W2ReSSe5 (Cm)

This crystal was derived from Mo2ReSSe5 (Cm; itself made from MoSe2 by substitution) by replacing Mo by W.

We optimised the atoms and lattice with plane-wave r2SCAN+D3(BJ) in VASP, keeping the symmetry. For comparison we relaxed it with rev-vdW-DF2 (VASP).

Computing times, on virtual CPUs of a shared Intel Xeon server
Method | k-points | One run
r2SCAN+D3(BJ) (VASP) | 7×7×5 | not given
r2SCAN+D3(BJ) (GPAW) | 7×7×5 | 4.4 min on 8 CPUs
rev-vdW-DF2 (VASP) | 7×7×5 | not given
OFR2 (VASP) | 7×7×5 | not given
LAK (VASP) | 7×7×5 | not given
One run is the wall time to compute the 9-atom cell from scratch, at fixed geometry with those k-points, plus any analysis of its bands, orbitals and charges, which differs between methods.

The formation energy's elemental references include the S8 molecule. The density of states is a broadened average over interpolated bands, and can be 20% or more from the value at the Fermi level itself.

Method | Formation energy (eV/atom) | Volume per atom (Å³) | Density of states at E_F (states/eV per atom)
r2SCAN+D3(BJ) | −0.502 | 19.93 | 0.43
rev-vdW-DF2 | −0.458 | 19.94 | 0.41

It has no band gap in r2SCAN+D3(BJ), and the states at the Fermi level are mainly Re d and W d.

{"space_group": "Cm (No. 8)", "abc_angstrom": [5.669, 9.769, 6.727], "angles": [90, 105.62, 90], "sites": [["S", "2a", 0.9215, 0, 0.7545], ["Se", "4b", 0.0803, 0.336, 0.2503], ["Se", "4b", 0.4183, 0.1646, 0.7431], ["Se", "2a", 0.0855, 0, 0.2699], ["W", "4b", 0.3428, 0.3402, 0.9975], ["Re", "2a", 0.3113, 0, 0.9967]]}